Relaxed structures: InAlO3

Films of InAlO3 with (11-20) faces were cut to different thicknesses. Each has the bulk's composition, and bare surfaces. Indices refer to the conventional cell of the ordered crystal (R3c). The in-plane lattice was held at the bulk's, and all atoms relaxed.

InAlO3 (R3c), relaxed in PBE (GPAW):
{"group": "R3c", "cell": {"a": 5.199, "c": 13.543}, "sites": [["Al", "6a", 0, 0, 0.3509], ["In", "6a", 0, 0, 0.1313], ["O", "18b", 0.0654, 0.3443, 0.4226]]}

The (11-20) surface of InAlO3 (R3c), 5.2 Å film, relaxed in PBE (GPAW):
20
Lattice="7.5109 -0.0073 0 -0.3093 5.4123 0 0 0 17.7336" pbc="T T F"
O 4.623 2.818 6.677
O 0.479 4.736 6.857
O 2.988 0.713 7.031
In 2.791 3.995 7.209
In 6.384 3.666 7.598
Al 4.636 1.291 7.724
Al 1.236 0.848 7.799
O 6.766 1.422 7.92
O 1.614 2.627 8.344
O 4.491 4.909 8.371
O 4.645 2.203 9.363
O 1.459 5.333 9.39
O 6.611 4.128 9.814
Al 1.082 3.554 9.935
Al 4.481 3.998 10.01
In 6.539 0.96 10.136
In 2.946 1.289 10.525
O 2.834 3.419 10.703
O 0.633 2.03 10.876
O 4.777 0.112 11.057

The (11-20) surface of InAlO3 (R3c), 7.8 Å film, relaxed in PBE (GPAW):
30
Lattice="7.5109 -0.0073 0 -0.3093 5.4123 0 0 0 20.333" pbc="T T F"
O 4.615 2.756 6.62
O 0.435 4.729 6.719
O 3.015 0.583 6.972
In 2.828 3.901 7.241
In 6.389 3.646 7.451
Al 4.639 1.209 7.649
Al 1.217 0.812 7.659
O 6.691 1.408 7.851
O 1.659 2.53 8.294
O 4.538 4.858 8.376
O 1.551 0.041 9.298
O 4.463 2.144 9.286
O 6.624 3.719 9.675
In 6.461 1.513 10.049
Al 4.675 3.978 10.021
In 2.705 1.516 10.284
Al 0.919 3.981 10.312
O 2.869 3.723 10.658
O 5.307 0.037 11.035
O 0.708 2.148 11.047
O 5.415 2.527 12.039
O 0.782 4.861 11.957
O 2.935 1.411 12.482
Al 4.973 0.808 12.674
Al 0.884 1.212 12.684
In 2.633 3.65 12.882
In 6.584 3.898 13.092
O 6.77 0.579 13.361
O 4.19 4.725 13.614
O 0.859 2.759 13.713

The (11-20) surface of InAlO3 (R3c), 10.4 Å film, relaxed in PBE (GPAW):
40
Lattice="7.5109 -0.0073 0 -0.3093 5.4123 0 0 0 22.9324" pbc="T T F"
O 4.598 2.732 6.632
O 0.418 4.695 6.688
O 3.012 0.555 7.005
In 2.856 3.882 7.304
In 6.357 3.64 7.441
Al 1.178 0.776 7.633
Al 4.647 1.174 7.67
O 6.69 1.366 7.824
O 1.641 2.513 8.325
O 4.535 4.83 8.47
O 1.486 0.017 9.273
O 4.466 2.095 9.281
O 6.639 3.659 9.611
In 6.495 1.443 10.032
In 2.674 1.516 10.186
Al 0.876 3.923 10.237
Al 4.743 3.903 10.165
O 2.841 3.747 10.669
O 0.725 2.146 11.063
O 5.449 0.024 11.194
O 5.295 2.73 11.738
O 0.57 4.852 11.869
O 2.995 1.041 12.263
Al 1.031 1.217 12.695
In 2.519 4.223 12.747
Al 4.897 1.197 12.767
In 6.34 4.149 12.9
O 6.793 0.953 13.322
O 1.331 2.723 13.66
O 4.311 4.801 13.652
O 4.69 2.124 14.463
O 1.487 5.22 14.607
O 6.535 4.072 15.108
Al 1.024 3.482 15.3
Al 4.492 3.88 15.263
In 6.512 0.934 15.491
In 3.011 1.176 15.628
O 2.858 3.261 15.927
O 0.573 1.989 16.244
O 4.753 0.026 16.3
